Relaxed structures: Li

Shear strain was applied to pure Li between [11-20] and [0001]. The strain is the decrease of the right angle between them, in hundredths of a radian. Only the atoms relaxed in the strained cells.

Li (R-3m), relaxed in r2SCAN+D4 (our DFT code):
{"group": "R-3m", "cell": {"a": 3.074, "c": 22.978}, "sites": [["Li", "3a", 0, 0, 0], ["Li", "6c", 0, 0, 0.2222]]}

Li (R-3m), +1.12% shear strain between [11-20] and [0001], relaxed in r2SCAN (our DFT code) (doubtful):
{"group": "P-1", "cell": {"a": 3.084, "b": 3.084, "c": 7.831, "alpha": 89.69, "beta": 78.96, "gamma": 60.0}, "sites": [["Li", "1a", 0, 0, 0], ["Li", "2i", 0.4443, 0.7781, 0.3333]]}

Li (R-3m), +1.12% shear strain between [11-20] and [0001], relaxed in PBEsol (our DFT code):
{"group": "P-1", "cell": {"a": 3.045, "b": 3.045, "c": 7.737, "alpha": 89.69, "beta": 78.97, "gamma": 60.0}, "sites": [["Li", "1a", 0, 0, 0], ["Li", "2i", 0.4443, 0.778, 0.3333]]}

Li (R-3m), +1.12% shear strain between [11-20] and [0001], relaxed in r2SCAN+D4 (our DFT code):
{"group": "P-1", "cell": {"a": 3.074, "b": 3.074, "c": 7.846, "alpha": 89.69, "beta": 79.02, "gamma": 60.0}, "sites": [["Li", "1a", 0, 0, 0], ["Li", "2i", 0.4443, 0.778, 0.3333]]}

Li (R-3m), +1.12% shear strain between [11-20] and [0001], relaxed in LDA (SIESTA):
{"group": "P-1", "cell": {"a": 2.971, "b": 2.971, "c": 7.559, "alpha": 78.99, "beta": 89.69, "gamma": 60.0}, "sites": [["Li", "1a", 0, 0, 0], ["Li", "2i", 0.2219, 0.5555, 0.6671]]}

Li (R-3m), +2.25% shear strain between [11-20] and [0001], relaxed in r2SCAN (our DFT code) (doubtful):
{"group": "P-1", "cell": {"a": 3.084, "b": 3.084, "c": 7.815, "alpha": 89.37, "beta": 79.26, "gamma": 60.0}, "sites": [["Li", "1a", 0, 0, 0], ["Li", "2i", 0.4443, 0.7786, 0.3333]]}

Li (R-3m), +2.25% shear strain between [11-20] and [0001], relaxed in PBEsol (our DFT code):
{"group": "P-1", "cell": {"a": 3.045, "b": 3.045, "c": 7.721, "alpha": 89.37, "beta": 79.27, "gamma": 60.0}, "sites": [["Li", "1a", 0, 0, 0], ["Li", "2i", 0.4443, 0.7784, 0.3333]]}

Li (R-3m), +2.25% shear strain between [11-20] and [0001], relaxed in r2SCAN+D4 (our DFT code):
{"group": "P-1", "cell": {"a": 3.074, "b": 3.074, "c": 7.829, "alpha": 89.37, "beta": 79.32, "gamma": 60.0}, "sites": [["Li", "1a", 0, 0, 0], ["Li", "2i", 0.4444, 0.7785, 0.3333]]}

Li (R-3m), +2.25% shear strain between [11-20] and [0001], relaxed in LDA (SIESTA):
{"group": "P-1", "cell": {"a": 2.971, "b": 2.971, "c": 7.543, "alpha": 79.28, "beta": 89.37, "gamma": 60.0}, "sites": [["Li", "1a", 0, 0, 0], ["Li", "2i", 0.2212, 0.5558, 0.6671]]}

Li (R-3m), +3.38% shear strain between [11-20] and [0001], relaxed in r2SCAN (our DFT code):
{"group": "P-1", "cell": {"a": 3.084, "b": 3.084, "c": 7.798, "alpha": 89.05, "beta": 79.56, "gamma": 60.01}, "sites": [["Li", "1a", 0, 0, 0], ["Li", "2i", 0.4445, 0.7794, 0.3333]]}

Li (R-3m), +3.38% shear strain between [11-20] and [0001], relaxed in PBEsol (our DFT code):
{"group": "P-1", "cell": {"a": 3.045, "b": 3.045, "c": 7.704, "alpha": 89.05, "beta": 79.57, "gamma": 60.01}, "sites": [["Li", "1a", 0, 0, 0], ["Li", "2i", 0.4444, 0.779, 0.3333]]}

Li (R-3m), +3.38% shear strain between [11-20] and [0001], relaxed in r2SCAN+D4 (our DFT code):
{"group": "P-1", "cell": {"a": 3.074, "b": 3.074, "c": 7.813, "alpha": 89.05, "beta": 79.62, "gamma": 60.01}, "sites": [["Li", "1a", 0, 0, 0], ["Li", "2i", 0.4447, 0.7791, 0.3333]]}

Li (R-3m), +3.38% shear strain between [11-20] and [0001], relaxed in LDA (SIESTA):
{"group": "P-1", "cell": {"a": 2.971, "b": 2.971, "c": 7.527, "alpha": 79.58, "beta": 89.05, "gamma": 60.01}, "sites": [["Li", "1a", 0, 0, 0], ["Li", "2i", 0.2204, 0.5557, 0.667]]}
